Crystal record: CaVIrGe2 (I-4m2)

CaVIrGe2 was derived from CaMnIrGe2 (I-4m2) by replacing Mn by V.

Method
PBEsol: plane-wave DFT (VASP), gave the structure
HSE06: hybrid DFT (our DFT code), at the PBEsol geometry
SevenNet-l3i5: machine-learned potential, relaxed for itself

Computing times, on virtual CPUs of a shared AMD EPYC server
Method | k-points | One run
PBEsol (VASP) | 10×10×10 | not given
r2SCAN (our DFT code) | 10×10×10 | 97 s on 1 CPU
HSE06 (our DFT code) | 8×8×8 | 1.9 min on 8 CPUs
HISS (our DFT code) | 8×8×8 | 98 s on 8 CPUs
SevenNet-l3i5 | n/a | under 1 s on 1 CPU
PBEsol+DMFT (w2dynamics) | 12×12×12 | not given
One run is the wall time to compute the 5-atom cell from scratch, at fixed geometry with those k-points, plus any analysis of its bands, orbitals and charges, which differs between methods. DMFT's k-points and times are for primitive cells, which can have fewer atoms, and one run covers its bands and all the iterations of its loop.

The anisotropy is the energy with the spins across an axis, as a mean over such directions, less that with them along it. Here that axis is the crystal's main axis of symmetry. It is the spin-orbit part alone, with no dipolar or shape energy, for a perfectly ordered crystal at 0 K, from the magnetic force theorem on a finer k-mesh than the one listed (in the first method, 16×16×16). In tests on 17 metals, PBEsol gave the measured sign for 16, but came within a factor of two for only 10. HSE06 tends to make a metal's bands too wide and its moments too large, so a GGA is often nearer to measurement. Bulk CaVIrGe2 was computed with parallel spins. At its relaxed geometry under PBEsol, the lower of two antiparallel starts ends within 15 meV per magnetic atom, so the true order is left open.

Structure
Tetragonal, I-4m2 (No. 119), with a = 4.043 Å, c = 10.783 Å
Ca 2a (0, 0, 0)
V 2c (0, 1/2, 1/4)
Ge 4e (0, 0, 0.3819)
Ir 2d (1/2, 0, 1/4)

Stability
At 0 K, LDA in our DFT code finds it unstable against strain.

Properties
Method | Formation energy (eV/atom) | Spin moment per atom (μB) | Volume per atom (Å³) | Magnetocrystalline anisotropy (positive for an easy axis), in meV/atom
PBEsol | −0.523 | 0.13 | 17.62 | 0.082
HSE06 | n/a | 0.33 | n/a | n/a
SevenNet-l3i5 | −0.500 | n/a | 18.53 | n/a

It has no band gap in PBEsol, and the states at the Fermi level are mainly V d and Ir d. It has none in HSE06 or HISS either. Dynamical mean-field theory (PBEsol+DMFT in w2dynamics; U = 4.9 eV and J = 0.64 eV on V d) describes the paramagnet at 600 K. Such results depend on U and J. The paramagnet is a metal whose quasiparticles are damped, so its mass enhancement is rough. It has a mass enhancement of 1.8 and unscreened d moments of up to 1.0 μB.